NiPd3In8 (Pm-3m)

This crystal was derived from PdAl2 (Fm-3m) by replacing Al by In, then replacing 25% of the Pd by Ni in an ordered pattern.

How was it computed?
Our DFT code relaxed the cell in r2SCAN, with our DFT code's soft PAW datasets, plane waves to 500 eV, Gaussian smearing of 0.1 eV. A copy was also relaxed with the hybrid HSE06 (our DFT code) and PBEsol (our DFT code).

Computing times, on virtual CPUs of a shared AMD EPYC server
Method | k-points | One run
r2SCAN (our DFT code) | 5×5×5 | 38 s on 1 CPU
PBEsol (our DFT code) | 5×5×5 | 23 s on 1 CPU
SCAN+rVV10 (VASP) | 5×5×5 | not given
HSE06 (our DFT code) | 5×5×5 | 45 s on 8 CPUs
One run is the wall time to compute the 12-atom cell from scratch, at fixed geometry with those k-points, plus any analysis of its bands, orbitals and charges, which differs between methods.

The properties listed below are for a state with no moment on Ni. HSE06 tends to make a metal's bands too wide and its moments too large, so a GGA is often nearer to measurement. The density of states is a broadened average over interpolated bands, and can be 20% or more from the value at the Fermi level itself.

Where are the atoms?
The crystal is cubic (Pm-3m). Its primitive cell in extended XYZ format, in Å:
12
Lattice="0 0 -6.339 0 -6.339 0 -6.339 0 0" pbc="T T T"
In -4.787 -4.787 -4.787
In -1.552 -1.552 -4.787
In -1.552 -4.787 -1.552
In -4.787 -1.552 -1.552
In -1.552 -1.552 -1.552
In -4.787 -4.787 -1.552
In -4.787 -1.552 -4.787
In -1.552 -4.787 -4.787
Ni 0 0 0
Pd -3.17 -3.17 0
Pd -3.17 0 -3.17
Pd 0 -3.17 -3.17

What is known of its stability?
At 0 K, r2SCAN finds no imaginary vibration at the zone centre.

What does the calculation predict?
Property | r2SCAN | HSE06 | PBEsol
Formation energy (eV/atom) | −0.412 | −0.458 | −0.350
Volume per atom (Å³) | 21.23 | 21.30 | 20.85
Bulk modulus (GPa) | n/a | 87 | 92
Density of states within 0.4 eV of E_F (states/eV per atom) | 0.34 | 0.30 | 0.36
Shear modulus (GPa) | n/a | n/a | 32
Debye temperature from elasticity (K) | n/a | n/a | 234

It has no band gap in r2SCAN. It has none in HSE06 either. With 6×6×6 k-points in place of 5×5×5, r2SCAN gives a density of states within 0.4 eV of E_F of 0.39 states/eV per atom.